Magnetic moments of SrV4O10 (P-1)

The starting structure is Materials Project mp-772957.

Method
VASP relaxed the atoms and the lattice in PBE+U, with PBE PAW potentials (O, V_pv, Sr_sv), a 520 eV cutoff, Gaussian smearing of 0.05 eV, U = 3.25 eV on V d and 4×3×3 k-points along the computed cell's own vectors. r2SCAN was run once at that geometry, with no U, from the same starting spins. The spins are collinear and spin–orbit coupling is left out, so no moment has an orbital part. An atom's moment is the part within a sphere round it, so the atoms' moments needn't add up to the cell's. In a test, such moments on V to Ni lay typically 0.2 to 0.4 μB from measured ordered moments. In a test, a search of spin orders like the one below ended with antiparallel spins for three in four known antiferromagnets, and with parallel ones for seven in eight ferromagnets.

Computing times, on virtual CPUs of a shared Intel Xeon server
Method | k-points | Work | Runs | Total CPU time
PBE+U (VASP) | 4×3×3 | 1 cell of 30 atoms, relaxed | 4 | 5 h
r2SCAN (VASP) | 4×3×3 | 1 cell of 30 atoms, fixed geometry | 1 | 3 h
A total includes any relaxation, mostly from another method's geometry, and further runs for band edges, spin states, other properties or references, whose cells and meshes can differ.

The PBE+U formation energy is against the pure elements, each relaxed by the same method but with no U on V. It includes the fitted corrections of Wang et al. (2021) that the Materials Project uses: −0.687 eV for each O and −1.700 eV for each V. In a test on known compounds, such values lay typically 0.05 eV per atom from measured enthalpies, and over 0.18 in one case of ten. It doesn't show whether the crystal is stable against other compounds.

Structure
The crystal is triclinic (P-1). Its 30-atom cell in POSCAR format:
SrV4O10
1.0
6.2904 -0.0001 0.0272
2.2537 7.1285 0.0078
0.3812 -0.0919 9.0512
O V Sr
20 8 2
Direct
0.9312 0.0064 0.1574
0.9215 0.5325 0.1552
0.8444 0.5339 0.6011
0.8229 0.0469 0.5864
0.8017 0.3076 0.3533
0.7937 0.7942 0.368
0.5671 0.1397 0.8378
0.5482 0.5767 0.8458
0.5314 0.6234 0.4011
0.5297 0.1117 0.3636
0.4703 0.8883 0.6364
0.4686 0.3766 0.5989
0.4518 0.4233 0.1542
0.4329 0.8603 0.1622
0.2063 0.2058 0.632
0.1983 0.6924 0.6467
0.1771 0.9531 0.4136
0.1556 0.4661 0.3989
0.0785 0.4675 0.8448
0.0688 0.9936 0.8426
0.8813 0.5334 0.3407
0.5404 0.1193 0.6599
0.4596 0.8807 0.3401
0.1187 0.4666 0.6593
0.8657 0.0297 0.3417
0.5253 0.6124 0.6621
0.4747 0.3876 0.3379
0.1343 0.9703 0.6583
0.8176 0.2933 0.9853
0.1824 0.7067 0.0147

Spin moments in μB, in the same order of atoms:
PBE+U: −0.08 −0.01 −0.04 −0.03 −0.02 −0.01 −0.01 −0.08 −0.01 −0.01 −0.01 −0.01 −0.08 −0.01 −0.01 −0.02 −0.03 −0.04 −0.01 −0.08 0.14 0.10 0.10 0.14 1.01 1.01 1.01 1.01 0.00 0.00
r2SCAN: −0.10 −0.02 −0.06 −0.06 −0.01 −0.01 −0.02 −0.10 0.00 −0.01 −0.01 0.00 −0.10 −0.02 −0.01 −0.01 −0.06 −0.06 −0.02 −0.10 0.23 0.20 0.20 0.23 0.93 0.92 0.92 0.93 0.00 0.00

Results
Net spin moment of the 30-atom cell: PBE+U gives 4.00 μB, r2SCAN gives 3.99 μB
Formation energy: PBE+U gives −2.603 eV/atom
Volume: PBE+U gives 13.53 Å³ per atom

In PBE+U the state given has parallel spins, and a gap at the computed k-points. Its spins started with sizes of 3 μB on V. The crystal was first relaxed from a start with parallel spins, and two other patterns of signs were then tried at that geometry. The first state is the one given. The nearest other had antiparallel spins that cancel, and lay within 1 meV per atom of V of it, above or below. So small a difference leaves the true order open. The relaxation kept the symmetry of the atoms and their starting spins. Any distortions of under 0.02 Å were then averaged out.